Relaxed structures: HfZrN2

In HfZrN2, one N atom in 16 (next to 2 Hf and 4 Zr) was replaced by C or F. All runs used one cell of 32 atoms, in which the atoms and the lattice relaxed.

C substituting for N (next to 2 Hf and 4 Zr) in HfZrN2 (P4/mmm), 1 in 16, relaxed in PBEsol (VASP):
{"group": "I4/mmm", "cell": {"a": 9.06, "c": 9.06}, "sites": [["C", "2b", 0, 0, 0.5], ["Hf", "4d", 0, 0.5, 0.25], ["Hf", "4e", 0, 0, 0.2514], ["Hf", "8f", 0.25, 0.25, 0.25], ["N", "2a", 0, 0, 0], ["N", "4c", 0, 0.5, 0], ["N", "8h", 0.2496, 0.2496, 0], ["N", "16n", 0, 0.2507, 0.2495], ["Zr", "8i", 0, 0.2497, 0], ["Zr", "8j", 0, 0.2488, 0.5]]}

F substituting for N (next to 2 Hf and 4 Zr) in HfZrN2 (P4/mmm), 1 in 16, relaxed in PBEsol (VASP):
{"group": "I4/mmm", "cell": {"a": 9.074, "c": 9.094}, "sites": [["F", "2b", 0, 0, 0.5], ["Hf", "4d", 0, 0.5, 0.25], ["Hf", "4e", 0, 0, 0.2287], ["Hf", "8f", 0.25, 0.25, 0.25], ["N", "2a", 0, 0, 0], ["N", "4c", 0, 0.5, 0], ["N", "8h", 0.2471, 0.2471, 0.5], ["N", "16n", 0, 0.2469, 0.2526], ["Zr", "8i", 0, 0.2505, 0], ["Zr", "8j", 0, 0.2686, 0.5]]}
